Relaxed structures: SrPdBi2O6

In SrPdBi2O6, one Bi atom in 8 (site 2 of 2) was replaced by Si, Sb or Te. All runs used one cell of 40 atoms, in which the atoms and the lattice relaxed.

Si substituting for Bi (site 2 of 2) in SrPdBi2O6 (R3), 1 in 8, spin-polarized, relaxed in r2SCAN:
{"group": "R3", "cell": {"a": 11.655, "c": 14.341}, "sites": [["Bi", "3a", 0, 0, 0.1779], ["Bi", "9b", 0.011, 0.5074, 0.2431], ["Bi", "9b", 0.1488, 0.8111, 0.0777], ["O", "9b", 0.0009, 0.8685, 0.7938], ["O", "9b", 0.0017, 0.3375, 0.8058], ["O", "9b", 0.0103, 0.6975, 0.2339], ["O", "9b", 0.0515, 0.8852, 0.4652], ["O", "9b", 0.0614, 0.2364, 0.9575], ["O", "9b", 0.1237, 0.0055, 0.64], ["O", "9b", 0.166, 0.7205, 0.7379], ["O", "9b", 0.1695, 0.051, 0.2597], ["Pd", "3a", 0, 0, 0.5409], ["Pd", "9b", 0.1655, 0.8319, 0.8469], ["Si", "3a", 0, 0, 0.7317], ["Sr", "3a", 0, 0, 0.9432], ["Sr", "9b", 0.0232, 0.4875, 0.0014]]}

Si substituting for Bi (site 2 of 2) in SrPdBi2O6 (R3), 1 in 8, spin-polarized, relaxed in PBEsol:
{"group": "R3", "cell": {"a": 11.599, "c": 14.21}, "sites": [["Bi", "3a", 0, 0, 0.1754], ["Bi", "9b", 0.0062, 0.5049, 0.2461], ["Bi", "9b", 0.1488, 0.8099, 0.0834], ["O", "9b", 0, 0.3383, 0.1398], ["O", "9b", 0.0021, 0.8683, 0.796], ["O", "9b", 0.01, 0.7017, 0.2311], ["O", "9b", 0.0451, 0.8817, 0.4627], ["O", "9b", 0.0586, 0.2354, 0.9585], ["O", "9b", 0.124, 0.0051, 0.6402], ["O", "9b", 0.1642, 0.7261, 0.7345], ["O", "9b", 0.1707, 0.046, 0.2561], ["Pd", "3a", 0, 0, 0.5397], ["Pd", "9b", 0.0026, 0.5005, 0.513], ["Si", "3a", 0, 0, 0.7311], ["Sr", "3a", 0, 0, 0.9435], ["Sr", "9b", 0.0226, 0.4886, 0.0027]]}

Sb substituting for Bi (site 2 of 2) in SrPdBi2O6 (R3), 1 in 8, relaxed in r2SCAN (doubtful: the cells may differ in a second way, such as a distortion that only some of them made, so their differences needn't come from the stated change):
{"group": "R3", "cell": {"a": 11.917, "c": 14.787}, "sites": [["Bi", "3a", 0, 0, 0.21], ["Bi", "9b", 0.0045, 0.5256, 0.2267], ["Bi", "9b", 0.0126, 0.5065, 0.7329], ["O", "9b", 0.0017, 0.7016, 0.2553], ["O", "9b", 0.0284, 0.3374, 0.7822], ["O", "9b", 0.0413, 0.8756, 0.4684], ["O", "9b", 0.0734, 0.2191, 0.9391], ["O", "9b", 0.124, 0.6739, 0.4498], ["O", "9b", 0.1271, 0.0068, 0.6297], ["O", "9b", 0.1627, 0.1385, 0.1007], ["O", "9b", 0.1793, 0.4721, 0.9349], ["Pd", "3a", 0, 0, 0.5381], ["Pd", "9b", 0.1633, 0.8141, 0.8489], ["Sb", "3a", 0, 0, 0.7287], ["Sr", "3a", 0, 0, 0.9762], ["Sr", "9b", 0.0105, 0.4876, 0.0077]]}

Sb substituting for Bi (site 2 of 2) in SrPdBi2O6 (R3), 1 in 8, relaxed in PBEsol:
{"group": "R3", "cell": {"a": 11.765, "c": 14.726}, "sites": [["Bi", "3a", 0, 0, 0.2148], ["Bi", "9b", 0.0037, 0.5038, 0.7297], ["Bi", "9b", 0.1619, 0.8279, 0.5555], ["O", "9b", 0.0065, 0.3143, 0.7854], ["O", "9b", 0.0315, 0.8666, 0.4585], ["O", "9b", 0.0389, 0.691, 0.9338], ["O", "9b", 0.0508, 0.2079, 0.94], ["O", "9b", 0.1271, 0.0032, 0.619], ["O", "9b", 0.1332, 0.6679, 0.4504], ["O", "9b", 0.1666, 0.4638, 0.9377], ["O", "9b", 0.1685, 0.1377, 0.1097], ["Pd", "3a", 0, 0, 0.5287], ["Pd", "9b", 0.1661, 0.8284, 0.8518], ["Sb", "3a", 0, 0, 0.7262], ["Sr", "3a", 0, 0, 0.9905], ["Sr", "9b", 0.0035, 0.4964, 0.0025]]}

Te substituting for Bi (site 2 of 2) in SrPdBi2O6 (R3), 1 in 8, spin-polarized, relaxed in r2SCAN (doubtful: the cells may differ in a second way, such as a distortion that only some of them made, so their differences needn't come from the stated change):
{"group": "R3", "cell": {"a": 11.918, "c": 14.796}, "sites": [["Bi", "3a", 0, 0, 0.2092], ["Bi", "9b", 0.0104, 0.5076, 0.7328], ["Bi", "9b", 0.146, 0.8125, 0.5574], ["O", "9b", 0.0054, 0.1272, 0.6385], ["O", "9b", 0.0242, 0.3382, 0.786], ["O", "9b", 0.0319, 0.6667, 0.9208], ["O", "9b", 0.046, 0.8702, 0.464], ["O", "9b", 0.0718, 0.2189, 0.9402], ["O", "9b", 0.1322, 0.6719, 0.4501], ["O", "9b", 0.1651, 0.1392, 0.1005], ["O", "9b", 0.1819, 0.4727, 0.9358], ["Pd", "3a", 0, 0, 0.5318], ["Pd", "9b", 0.1643, 0.8168, 0.8491], ["Sr", "3a", 0, 0, 0.9783], ["Sr", "9b", 0.008, 0.486, 0.0041], ["Te", "3a", 0, 0, 0.7246]]}

Te substituting for Bi (site 2 of 2) in SrPdBi2O6 (R3), 1 in 8, spin-polarized, relaxed in PBEsol:
{"group": "R3", "cell": {"a": 11.781, "c": 14.754}, "sites": [["Bi", "3a", 0, 0, 0.2139], ["Bi", "9b", 0.0033, 0.5054, 0.7288], ["Bi", "9b", 0.1623, 0.8254, 0.5534], ["O", "9b", 0.0043, 0.3149, 0.7865], ["O", "9b", 0.007, 0.1282, 0.63], ["O", "9b", 0.0312, 0.8583, 0.4568], ["O", "9b", 0.0393, 0.6922, 0.933], ["O", "9b", 0.0499, 0.2063, 0.9387], ["O", "9b", 0.1385, 0.6673, 0.4504], ["O", "9b", 0.1669, 0.4636, 0.937], ["O", "9b", 0.1693, 0.1376, 0.1096], ["Pd", "3a", 0, 0, 0.5269], ["Pd", "9b", 0.1671, 0.8304, 0.8513], ["Sr", "3a", 0, 0, 0.9915], ["Sr", "9b", 0.0022, 0.4951, 0], ["Te", "3a", 0, 0, 0.7236]]}
